Relaxed structures: WMo5N6

One point defect at a time was put into WMo5N6: Mo vacancy (site 1 of 3); Mo vacancy (site 3 of 3); W vacancy. The perfect cell has 48 atoms. Its lattice was held, and the atoms relaxed.

WMo5N6 (R32), relaxed in r2SCAN+SOC:
{"group": "R32", "cell": {"a": 4.958, "c": 17.079}, "sites": [["Mo", "3a", 0, 0, 0], ["Mo", "6c", 0, 0, 0.1666], ["Mo", "6c", 0, 0, 0.3328], ["N", "18f", 0.0007, 0.3298, 0.5823], ["W", "3b", 0, 0, 0.5]]}

A neutral Mo vacancy (site 1 of 3) in WMo5N6 (R32), 48-atom cell, relaxed in r2SCAN:
{"group": "R32", "cell": {"a": 9.917, "c": 17.073}, "sites": [["Mo", "6c", 0, 0, 0.1599], ["Mo", "6c", 0, 0, 0.3302], ["Mo", "9d", 0, 0.4987, 0], ["Mo", "18f", 0.0006, 0.5011, 0.6672], ["Mo", "18f", 0.0006, 0.5005, 0.8332], ["N", "18f", 0.0006, 0.8328, 0.2483], ["N", "18f", 0.001, 0.8306, 0.9133], ["N", "18f", 0.0015, 0.3376, 0.5833], ["N", "18f", 0.002, 0.8362, 0.4176], ["W", "3b", 0, 0, 0.5], ["W", "9e", 0, 0.5031, 0.5]]}

A neutral Mo vacancy (site 1 of 3) in WMo5N6 (R32), 48-atom cell, relaxed in PBEsol:
{"group": "R32", "cell": {"a": 9.86, "c": 16.982}, "sites": [["Mo", "6c", 0, 0, 0.1601], ["Mo", "6c", 0, 0, 0.3303], ["Mo", "9d", 0, 0.4986, 0], ["Mo", "18f", 0.0005, 0.5003, 0.8332], ["Mo", "18f", 0.0008, 0.5015, 0.6672], ["N", "18f", 0.0007, 0.8309, 0.9139], ["N", "18f", 0.0008, 0.833, 0.2484], ["N", "18f", 0.0017, 0.3374, 0.5835], ["N", "18f", 0.0019, 0.8359, 0.4173], ["W", "3b", 0, 0, 0.5], ["W", "9e", 0, 0.5028, 0.5]]}

A neutral Mo vacancy (site 1 of 3) in WMo5N6 (R32), 48-atom cell, relaxed in r2SCAN+SOC:
{"group": "R32", "cell": {"a": 9.916, "c": 17.079}, "sites": [["Mo", "6c", 0, 0, 0.1599], ["Mo", "6c", 0, 0, 0.3303], ["Mo", "9d", 0, 0.4987, 0], ["Mo", "18f", 0.0006, 0.5005, 0.8332], ["Mo", "18f", 0.0006, 0.5011, 0.6672], ["N", "18f", 0.0005, 0.8328, 0.2484], ["N", "18f", 0.0011, 0.8306, 0.9133], ["N", "18f", 0.0015, 0.3376, 0.5833], ["N", "18f", 0.002, 0.8362, 0.4176], ["W", "3b", 0, 0, 0.5], ["W", "9e", 0, 0.503, 0.5]]}

A neutral Mo vacancy (site 3 of 3) in WMo5N6 (R32), 48-atom cell, relaxed in r2SCAN:
{"group": "R3", "cell": {"a": 9.917, "c": 17.073}, "sites": [["Mo", "3a", 0, 0, 0.164], ["Mo", "3a", 0, 0, 0.3325], ["Mo", "3a", 0, 0, 0.6741], ["Mo", "3a", 0, 0, 0.993], ["Mo", "9b", 0.0004, 0.4995, 0.8333], ["Mo", "9b", 0.1634, 0.8294, 0.6661], ["Mo", "9b", 0.1665, 0.8323, 0.5], ["Mo", "9b", 0.1667, 0.8332, 0.0003], ["Mo", "9b", 0.1667, 0.8324, 0.3336], ["N", "9b", 0.0002, 0.832, 0.0839], ["N", "9b", 0.0011, 0.3309, 0.9149], ["N", "9b", 0.002, 0.3309, 0.7518], ["N", "9b", 0.0024, 0.832, 0.7478], ["N", "9b", 0.004, 0.8331, 0.9188], ["N", "9b", 0.1654, 0.164, 0.418], ["N", "9b", 0.166, 0.6668, 0.9153], ["N", "9b", 0.1668, 0.1641, 0.583], ["W", "3a", 0, 0, 0.5023], ["W", "9b", 0.0027, 0.5021, 0.5001]]}

A neutral Mo vacancy (site 3 of 3) in WMo5N6 (R32), 48-atom cell, relaxed in PBEsol:
{"group": "R3", "cell": {"a": 9.86, "c": 16.982}, "sites": [["Mo", "3a", 0, 0, 0.1641], ["Mo", "3a", 0, 0, 0.3325], ["Mo", "3a", 0, 0, 0.6737], ["Mo", "3a", 0, 0, 0.9934], ["Mo", "9b", 0, 0.4999, 0.667], ["Mo", "9b", 0.0003, 0.4992, 0.8333], ["Mo", "9b", 0.1638, 0.8301, 0.6661], ["Mo", "9b", 0.1664, 0.8321, 0.4999], ["Mo", "9b", 0.1668, 0.8328, 0.3336], ["N", "9b", 0, 0.8327, 0.2488], ["N", "9b", 0.0003, 0.8322, 0.0834], ["N", "9b", 0.0008, 0.3308, 0.9151], ["N", "9b", 0.0017, 0.3308, 0.7515], ["N", "9b", 0.0019, 0.8322, 0.7482], ["N", "9b", 0.0034, 0.8332, 0.9184], ["N", "9b", 0.1657, 0.1643, 0.4179], ["N", "9b", 0.1671, 0.1645, 0.5834], ["W", "3a", 0, 0, 0.5022], ["W", "9b", 0.0028, 0.5023, 0.5001]]}

A neutral Mo vacancy (site 3 of 3) in WMo5N6 (R32), 48-atom cell, relaxed in r2SCAN+SOC:
{"group": "R3", "cell": {"a": 9.916, "c": 17.079}, "sites": [["Mo", "3a", 0, 0, 0.1641], ["Mo", "3a", 0, 0, 0.3325], ["Mo", "3a", 0, 0, 0.674], ["Mo", "3a", 0, 0, 0.9931], ["Mo", "9b", 0.0004, 0.4996, 0.8333], ["Mo", "9b", 0.1634, 0.8293, 0.6661], ["Mo", "9b", 0.1665, 0.8323, 0.5], ["Mo", "9b", 0.1666, 0.8331, 0.0003], ["Mo", "9b", 0.1667, 0.8323, 0.3336], ["N", "9b", 0.0001, 0.8319, 0.084], ["N", "9b", 0.0011, 0.3309, 0.9149], ["N", "9b", 0.002, 0.3309, 0.7518], ["N", "9b", 0.0024, 0.832, 0.7477], ["N", "9b", 0.004, 0.8331, 0.9188], ["N", "9b", 0.1654, 0.164, 0.418], ["N", "9b", 0.1659, 0.6669, 0.9153], ["N", "9b", 0.1668, 0.1642, 0.583], ["W", "3a", 0, 0, 0.5023], ["W", "9b", 0.0029, 0.5022, 0.5001]]}

A neutral W vacancy in WMo5N6 (R32), 48-atom cell, relaxed in r2SCAN:
{"group": "R32", "cell": {"a": 9.917, "c": 17.073}, "sites": [["Mo", "3b", 0, 0, 0.5], ["Mo", "6c", 0, 0, 0.1595], ["Mo", "6c", 0, 0, 0.3304], ["Mo", "9e", 0, 0.5045, 0.5], ["Mo", "18f", 0.0001, 0.5007, 0.8329], ["Mo", "18f", 0.0014, 0.502, 0.6668], ["N", "18f", 0.0005, 0.3325, 0.9187], ["N", "18f", 0.0008, 0.8316, 0.0866], ["N", "18f", 0.0038, 0.8348, 0.4151], ["N", "18f", 0.0044, 0.8341, 0.2507], ["W", "9d", 0, 0.4988, 0]]}

A neutral W vacancy in WMo5N6 (R32), 48-atom cell, relaxed in PBEsol:
{"group": "R32", "cell": {"a": 9.86, "c": 16.982}, "sites": [["Mo", "3b", 0, 0, 0.5], ["Mo", "6c", 0, 0, 0.1599], ["Mo", "6c", 0, 0, 0.3306], ["Mo", "9e", 0, 0.5038, 0.5], ["Mo", "18f", 0, 0.5004, 0.8328], ["Mo", "18f", 0.0017, 0.5024, 0.6668], ["N", "18f", 0.0005, 0.3322, 0.9185], ["N", "18f", 0.0007, 0.8319, 0.0861], ["N", "18f", 0.0033, 0.8347, 0.4153], ["N", "18f", 0.0039, 0.834, 0.2502], ["W", "9d", 0, 0.4986, 0]]}

A neutral W vacancy in WMo5N6 (R32), 48-atom cell, relaxed in r2SCAN+SOC:
{"group": "R32", "cell": {"a": 9.916, "c": 17.079}, "sites": [["Mo", "3b", 0, 0, 0.5], ["Mo", "6c", 0, 0, 0.1595], ["Mo", "6c", 0, 0, 0.3305], ["Mo", "9e", 0, 0.5044, 0.5], ["Mo", "18f", 0.0001, 0.5008, 0.8329], ["Mo", "18f", 0.0014, 0.502, 0.6668], ["N", "18f", 0.0005, 0.3326, 0.9187], ["N", "18f", 0.0008, 0.8316, 0.0867], ["N", "18f", 0.0038, 0.8348, 0.4151], ["N", "18f", 0.0043, 0.834, 0.2507], ["W", "9d", 0, 0.4988, 0]]}
